Crystal record: GdMnRuGa2 (I-4m2)

This crystal was modelled from YMnRuGe2 (I-4m2) by replacing Y by Gd, then replacing Ge by Ga.

Structure relaxed by PBEsol in the program VASP. Relaxed separately: the machine-learned potential PET-OMat-S.

Computing times, on virtual CPUs of a shared Intel Xeon server
Method | k-points | One run
PBEsol (VASP) | 10×10×10 | not given
PET-OMat-S | n/a | under 1 s on 1 CPU
PBEsol+DMFT (w2dynamics) | 10×10×10 | 11 min on 8 CPUs
One run is the wall time to compute the 5-atom cell from scratch, at fixed geometry with those k-points, plus any analysis of its bands, orbitals and charges, which differs between methods. DMFT's k-points and times are for primitive cells, which can have fewer atoms, and one run covers its bands and all the iterations of its loop.

The formation energy's elemental references include antiferromagnetic fcc Mn. PBEsol: Without U the 4f levels lie too near the Fermi level. The density of states is a broadened average over interpolated bands, and can be 20% or more from the value at the Fermi level itself. Bulk GdMnRuGa2 was computed with one antiparallel order, which can lower its symmetry. At its relaxed geometry under PBEsol, the parallel order ends about 70 meV per magnetic atom higher, and no other order was tried.

The crystal is tetragonal (I-4m2). Its primitive cell in extended XYZ format, in Å:
5
Lattice="0 -3.8994 0 -3.8994 0 0 1.9497 -1.9497 -5.6166" pbc="T T T"
Mn 0 -1.95 -2.808
Ga -1.95 -1.95 -1.259
Ga 0 -3.899 -4.358
Gd 0 0 0
Ru -1.95 -3.899 -2.808

At 0 K, PET-OMat-S finds almost no stiffness against one strain.

Property | Method and value
Formation energy (eV/atom) | PBEsol gives −0.391, PET-OMat-S gives −0.377
Spin moment per atom (μB) | PBEsol gives 0.82
Volume per atom (Å³) | PBEsol gives 17.08, PET-OMat-S gives 17.90
Density of states at E_F (states/eV per atom) | PBEsol gives 0.55

It has no band gap in PBEsol, and the states at the Fermi level are mainly Ru d and Mn d. Dynamical mean-field theory (PBEsol+DMFT in w2dynamics; U = 6 eV and J = 0.76 eV on Mn d; U = 4.7 eV and J = 0.62 eV on Ru d; no 4f states) describes the paramagnet at 600 K. Such results depend on U and J. The paramagnet is a bad metal, in which d electrons of Mn scatter too strongly to form quasiparticles, so it has no mass enhancement. It has unscreened d moments of up to 3.2 μB.